Crystal record: Ti5Mo4Ru (P4/mmm)

This crystal was derived from Ta5Mo4Co (P4/mmm) by replacing Ta by Ti, then replacing Co by Ru.

The DFT code relaxed the cell in r2SCAN, with the DFT code's soft PAW datasets, plane waves to 500 eV, Gaussian smearing of 0.1 eV. A copy was also relaxed with the hybrid HSE06, PBEsol and the machine-learned potential MACE-MPA-0.

Computing times, on virtual CPUs of a shared AMD EPYC server
Method | k-points | One run
r2SCAN | 9×9×2 | 39 s on 1 CPU
PBEsol | 9×9×2 | 34 s on 1 CPU
r2SCAN+rVV10 | 9×9×2 | 32 s on 1 CPU
HSE06 | 9×9×2 | 53 s on 4 CPUs
HISS | 9×9×2 | 62 s on 4 CPUs
MACE-MPA-0 | n/a | under 1 s on 1 CPU
One run is the wall time to compute the 10-atom cell from scratch, at fixed geometry with those k-points, plus any analysis of its bands, orbitals and charges, which differs between methods.

HSE06 tends to make a metal's bands too wide and its moments too large, so a GGA is often nearer to measurement. The density of states is a broadened average over interpolated bands, and can be 20% or more from the value at the Fermi level itself.

The crystal is tetragonal, P4/mmm (No. 123), with a = 3.121 Å, c = 15.817 Å. Its sites are Ru 1d (1/2, 1/2, 1/2); Mo 2h (1/2, 1/2, 0.1003), 2h (1/2, 1/2, 0.3014); Ti 1a (0, 0, 0), 2g (0, 0, 0.2026), 2g (0, 0, 0.4040).

Property | r2SCAN | HSE06 | PBEsol | MACE-MPA-0
Formation energy (eV/atom) | −0.184 | −0.149 | −0.195 | −0.194
Volume per atom (Å³) | 15.41 | 15.24 | 15.03 | 15.65
Bulk modulus (GPa) | n/a | n/a | n/a | 144
Density of states at E_F (states/eV per atom) | 1.30 | 1.11 | 1.26 | n/a
Highest phonon at Γ (cm⁻¹) | n/a | n/a | 322 | 286

It has no band gap in r2SCAN, and the states at the Fermi level are mainly Ti d and Mo d. It has none in HSE06 or HISS either.

At 0 K, PBEsol finds no imaginary vibration at the zone centre.